Rb4Co2O5 (C2/c)

The starting structure is that of Cs4Fe2O5 (C2/c), with Fe replaced by Co, and Cs replaced by Rb.

VASP relaxed the atoms and the lattice in PBE+U, with PBE PAW potentials (O, Co, Rb_sv), a 520 eV cutoff, Gaussian smearing of 0.05 eV, U = 3.32 eV on Co d and 4×4×3 k-points along the computed cell's own vectors. r2SCAN was run once at that geometry, with no U, from the same starting spins. The spins are collinear and spin–orbit coupling is left out, so no moment has an orbital part. An atom's moment is the part within a sphere round it, so the atoms' moments needn't add up to the cell's. In a test, such moments on V to Ni lay typically 0.2 to 0.4 μB from measured ordered moments. In a test, a search of spin orders like the one below ended with antiparallel spins for three in four known antiferromagnets, and with parallel ones for seven in eight ferromagnets.

Computing times, on virtual CPUs of a shared Intel Xeon server
Method | k-points | Work | Runs | Total CPU time
PBE+U (VASP) | 4×4×3 | 1 cell of 22 atoms, relaxed | 14 | 16 h
r2SCAN (VASP) | 4×4×3 | 1 cell of 22 atoms, fixed geometry | 1 | 6.9 h
A total includes any relaxation, mostly from another method's geometry, and further runs for band edges, spin states, other properties or references, whose cells and meshes can differ.

The PBE+U formation energy is against the pure elements, each relaxed by the same method but with no U on Co. It includes the fitted corrections of Wang et al. (2021) that the Materials Project uses: −0.687 eV for each O and −1.638 eV for each Co. In a test on known compounds, such values lay typically 0.05 eV per atom from measured enthalpies, and over 0.18 in one case of ten. It doesn't show whether the crystal is stable against other compounds.

Net spin moment of the 22-atom cell: PBE+U gives 0.00 μB, r2SCAN gives 0.00 μB
Formation energy: PBE+U gives −1.518 eV/atom
Volume: PBE+U gives 20.33 Å³ per atom

In PBE+U the state given has antiparallel spins that cancel, and a gap at the computed k-points. Its spins started with sizes of 0.6 μB on Co. The crystal was first relaxed from a start with parallel spins, and two other patterns of signs were then tried at that geometry. The lower lay 96 meV per atom of Co below the first state, so it was relaxed in its turn and is the one given. The first had parallel spins, with a net moment of 16.00 μB for this cell. An order that wasn't tried may lie lower. The relaxation kept the symmetry of the atoms and their starting spins. Any distortions of under 0.02 Å were then averaged out.

The crystal is monoclinic (C2/c). Its 22-atom cell in extended XYZ format, in Å:
22
Lattice="3.5249 -8.821 0.0681 3.5249 8.821 0.0681 -1.9685 0 7.154" pbc="T T T"
O 3.171 6.188 4.688
O 0.926 6.188 6.18
O 1.911 -6.188 2.603
O 4.155 -6.188 1.111
O 1.762 -4.41 0.034
O 0.778 4.41 3.611
O 3.202 1.353 6.978
O 0.895 1.353 3.889
O 1.88 -1.353 0.312
O 4.186 -1.353 3.401
Co -0.689 -2.744 6.542
Co 4.786 -2.744 4.325
Co 5.77 2.744 0.748
Co 0.295 2.744 2.965
Rb 2.048 -0.716 5.434
Rb 3.033 0.716 1.857
Rb 2.048 -8.548 5.434
Rb 3.033 8.548 1.857
Rb 3.416 3.209 4.516
Rb 0.681 3.209 6.351
Rb 1.665 -3.209 2.774
Rb 4.4 -3.209 0.939

Spin moments in μB, in the same order of atoms:
PBE+U: 0.30 0.30 −0.30 −0.30 0.00 0.00 −0.32 −0.32 0.32 0.32 2.88 2.88 −2.88 −2.88 0.00 0.00 0.00 0.00 0.00 0.00 0.00 0.00
r2SCAN: 0.34 0.34 −0.34 −0.34 0.00 0.00 −0.35 −0.35 0.35 0.35 2.81 2.81 −2.81 −2.81 0.00 0.00 0.00 0.00 0.00 0.00 0.00 0.00